Relaxed structures: CsLiZrF6

In CsLiZrF6, every Cs atom was replaced by Na, K or Rb. Each began in the structure of CsLiZrF6, and the atoms and the lattice relaxed within its symmetry.

CsLiZrF6 (P312), relaxed in r2SCAN (our DFT code):
{"group": "P312", "cell": {"a": 5.451, "c": 6.517}, "sites": [["Cs", "1a", 0, 0, 0], ["F", "6l", 0.3942, 0.0045, 0.3244], ["Li", "1d", "1/3", "2/3", 0.5], ["Zr", "1f", "2/3", "1/3", 0.5]]}

CsLiZrF6 (P312), relaxed in PBEsol (our DFT code):
{"group": "P312", "cell": {"a": 5.479, "c": 6.421}, "sites": [["Cs", "1a", 0, 0, 0], ["F", "6l", 0.3965, 0.0071, 0.3218], ["Li", "1d", "1/3", "2/3", 0.5], ["Zr", "1f", "2/3", "1/3", 0.5]]}

CsLiZrF6 (P312), relaxed in LDA (GPAW):
{"group": "P312", "cell": {"a": 5.333, "c": 6.223}, "sites": [["Cs", "1a", 0, 0, 0], ["F", "6l", 0.3947, 0.0028, 0.3178], ["Li", "1d", "1/3", "2/3", 0.5], ["Zr", "1f", "2/3", "1/3", 0.5]]}

CsLiZrF6 (P312), relaxed in r2SCAN+rVV10 (our DFT code):
{"group": "P312", "cell": {"a": 5.406, "c": 6.456}, "sites": [["Cs", "1a", 0, 0, 0], ["F", "6l", 0.3924, 0.0023, 0.3228], ["Li", "1d", "1/3", "2/3", 0.5], ["Zr", "1f", "2/3", "1/3", 0.5]]}

CsLiZrF6 (P312), relaxed in MS-PBEl (VASP):
{"group": "P312", "cell": {"a": 5.591, "c": 6.631}, "sites": [["Cs", "1a", 0, 0, 0], ["F", "6l", 0.4018, 0.01, 0.3258], ["Li", "1d", "1/3", "2/3", 0.5], ["Zr", "1f", "2/3", "1/3", 0.5]]}

CsLiZrF6 (P312), relaxed in B3PW91 (VASP):
{"group": "P312", "cell": {"a": 5.557, "c": 6.554}, "sites": [["Cs", "1a", 0, 0, 0], ["F", "6l", 0.3982, 0.0107, 0.3255], ["Li", "1d", "1/3", "2/3", 0.5], ["Zr", "1f", "2/3", "1/3", 0.5]]}

CsLiZrF6 (P312), relaxed in WC (SIESTA):
{"group": "P312", "cell": {"a": 5.517, "c": 6.408}, "sites": [["Cs", "1a", 0, 0, 0], ["F", "6l", 0.3978, 0.0087, 0.3207], ["Li", "1d", "1/3", "2/3", 0.5], ["Zr", "1f", "2/3", "1/3", 0.5]]}

NaLiZrF6 (P312), relaxed in r2SCAN (our DFT code):
{"group": "P312", "cell": {"a": 5.293, "c": 4.901}, "sites": [["F", "6l", 0.3584, 0.0029, 0.2769], ["Li", "1d", "1/3", "2/3", 0.5], ["Na", "1a", 0, 0, 0], ["Zr", "1f", "2/3", "1/3", 0.5]]}

NaLiZrF6 (P312), relaxed in PBEsol (our DFT code):
{"group": "P312", "cell": {"a": 5.31, "c": 4.987}, "sites": [["F", "6l", 0.3611, 0.0051, 0.2801], ["Li", "1d", "1/3", "2/3", 0.5], ["Na", "1a", 0, 0, 0], ["Zr", "1f", "2/3", "1/3", 0.5]]}

NaLiZrF6 (P312), relaxed in r2SCAN+rVV10 (our DFT code):
{"group": "P312", "cell": {"a": 5.265, "c": 4.828}, "sites": [["F", "6l", 0.3572, 0.0012, 0.274], ["Li", "1d", "1/3", "2/3", 0.5], ["Na", "1a", 0, 0, 0], ["Zr", "1f", "2/3", "1/3", 0.5]]}

NaLiZrF6 (P312), relaxed in MS-PBEl (VASP):
{"group": "P312", "cell": {"a": 5.392, "c": 5.082}, "sites": [["F", "6l", 0.3632, 0.0074, 0.2826], ["Li", "1d", "1/3", "2/3", 0.5], ["Na", "1a", 0, 0, 0], ["Zr", "1f", "2/3", "1/3", 0.5]]}

NaLiZrF6 (P312), relaxed in HSE06 (our DFT code):
{"group": "P312", "cell": {"a": 5.333, "c": 5.01}, "sites": [["F", "6l", 0.3622, 0.0066, 0.2819], ["Li", "1d", "1/3", "2/3", 0.5], ["Na", "1a", 0, 0, 0], ["Zr", "1f", "2/3", "1/3", 0.5]]}

NaLiZrF6 (P312), relaxed in WC (SIESTA):
{"group": "P312", "cell": {"a": 5.351, "c": 5.027}, "sites": [["F", "6l", 0.3632, 0.0069, 0.281], ["Li", "1d", "1/3", "2/3", 0.5], ["Na", "1a", 0, 0, 0], ["Zr", "1f", "2/3", "1/3", 0.5]]}

KLiZrF6 (P312), relaxed in PBEsol (our DFT code):
{"group": "P312", "cell": {"a": 5.401, "c": 5.718}, "sites": [["F", "6l", 0.3799, 0.0059, 0.3038], ["K", "1a", 0, 0, 0], ["Li", "1d", "1/3", "2/3", 0.5], ["Zr", "1f", "2/3", "1/3", 0.5]]}

KLiZrF6 (P312), relaxed in r2SCAN+rVV10 (our DFT code):
{"group": "P312", "cell": {"a": 5.347, "c": 5.648}, "sites": [["F", "6l", 0.377, 0.0015, 0.3016], ["K", "1a", 0, 0, 0], ["Li", "1d", "1/3", "2/3", 0.5], ["Zr", "1f", "2/3", "1/3", 0.5]]}

KLiZrF6 (P312), relaxed in MS-PBEl (VASP):
{"group": "P312", "cell": {"a": 5.508, "c": 5.863}, "sites": [["F", "6l", 0.385, 0.0086, 0.3069], ["K", "1a", 0, 0, 0], ["Li", "1d", "1/3", "2/3", 0.5], ["Zr", "1f", "2/3", "1/3", 0.5]]}

KLiZrF6 (P312), relaxed in HSE06 (our DFT code):
{"group": "P312", "cell": {"a": 5.434, "c": 5.776}, "sites": [["F", "6l", 0.3818, 0.0077, 0.3064], ["K", "1a", 0, 0, 0], ["Li", "1d", "1/3", "2/3", 0.5], ["Zr", "1f", "2/3", "1/3", 0.5]]}

KLiZrF6 (P312), relaxed in WC (SIESTA):
{"group": "P312", "cell": {"a": 5.446, "c": 5.738}, "sites": [["F", "6l", 0.382, 0.0078, 0.3036], ["K", "1a", 0, 0, 0], ["Li", "1d", "1/3", "2/3", 0.5], ["Zr", "1f", "2/3", "1/3", 0.5]]}

RbLiZrF6 (P312), relaxed in LDA (GPAW):
{"group": "P312", "cell": {"a": 5.296, "c": 5.835}, "sites": [["F", "6l", 0.3848, 0.0023, 0.3081], ["Li", "1d", "1/3", "2/3", 0.5], ["Rb", "1a", 0, 0, 0], ["Zr", "1f", "2/3", "1/3", 0.5]]}

RbLiZrF6 (P312), relaxed in r2SCAN+rVV10 (our DFT code):
{"group": "P312", "cell": {"a": 5.374, "c": 6.026}, "sites": [["F", "6l", 0.3843, 0.0018, 0.3121], ["Li", "1d", "1/3", "2/3", 0.5], ["Rb", "1a", 0, 0, 0], ["Zr", "1f", "2/3", "1/3", 0.5]]}

RbLiZrF6 (P312), relaxed in MS-PBEl (VASP):
{"group": "P312", "cell": {"a": 5.547, "c": 6.229}, "sites": [["F", "6l", 0.3929, 0.0092, 0.3164], ["Li", "1d", "1/3", "2/3", 0.5], ["Rb", "1a", 0, 0, 0], ["Zr", "1f", "2/3", "1/3", 0.5]]}

RbLiZrF6 (P312), relaxed in B3PW91 (VASP):
{"group": "P312", "cell": {"a": 5.514, "c": 6.157}, "sites": [["F", "6l", 0.39, 0.0098, 0.3161], ["Li", "1d", "1/3", "2/3", 0.5], ["Rb", "1a", 0, 0, 0], ["Zr", "1f", "2/3", "1/3", 0.5]]}

RbLiZrF6 (P312), relaxed in WC (SIESTA):
{"group": "P312", "cell": {"a": 5.477, "c": 6.065}, "sites": [["F", "6l", 0.3892, 0.0081, 0.3125], ["Li", "1d", "1/3", "2/3", 0.5], ["Rb", "1a", 0, 0, 0], ["Zr", "1f", "2/3", "1/3", 0.5]]}

RbLiZrF6 (P312), held on the lattice of CsLiZrF6, relaxed in r2SCAN (our DFT code):
{"group": "P312", "cell": {"a": 5.451, "c": 6.517}, "sites": [["F", "6l", 0.3857, 0.0073, 0.3248], ["Li", "1d", "1/3", "2/3", 0.5], ["Rb", "1a", 0, 0, 0], ["Zr", "1f", "2/3", "1/3", 0.5]]}

RbLiZrF6 (P312), held on the lattice of CsLiZrF6, relaxed in PBEsol (our DFT code):
{"group": "P312", "cell": {"a": 5.479, "c": 6.421}, "sites": [["F", "6l", 0.3886, 0.0097, 0.3222], ["Li", "1d", "1/3", "2/3", 0.5], ["Rb", "1a", 0, 0, 0], ["Zr", "1f", "2/3", "1/3", 0.5]]}

RbLiZrF6 (P312), held on the lattice of CsLiZrF6, relaxed in r2SCAN+rVV10 (our DFT code):
{"group": "P312", "cell": {"a": 5.406, "c": 6.456}, "sites": [["F", "6l", 0.383, 0.0053, 0.3234], ["Li", "1d", "1/3", "2/3", 0.5], ["Rb", "1a", 0, 0, 0], ["Zr", "1f", "2/3", "1/3", 0.5]]}

RbLiZrF6 (P312), held on the lattice of CsLiZrF6, relaxed in MS-PBEl (VASP):
{"group": "P312", "cell": {"a": 5.591, "c": 6.632}, "sites": [["F", "6l", 0.3947, 0.0123, 0.326], ["Li", "1d", "1/3", "2/3", 0.5], ["Rb", "1a", 0, 0, 0], ["Zr", "1f", "2/3", "1/3", 0.5]]}

RbLiZrF6 (P312), held on the lattice of CsLiZrF6, relaxed in HSE06 (our DFT code):
{"group": "P312", "cell": {"a": 5.512, "c": 6.534}, "sites": [["F", "6l", 0.3909, 0.0114, 0.3257], ["Li", "1d", "1/3", "2/3", 0.5], ["Rb", "1a", 0, 0, 0], ["Zr", "1f", "2/3", "1/3", 0.5]]}

RbLiZrF6 (P312), held on the lattice of CsLiZrF6, relaxed in WC (SIESTA):
{"group": "P312", "cell": {"a": 5.517, "c": 6.409}, "sites": [["F", "6l", 0.3904, 0.0112, 0.3211], ["Li", "1d", "1/3", "2/3", 0.5], ["Rb", "1a", 0, 0, 0], ["Zr", "1f", "2/3", "1/3", 0.5]]}
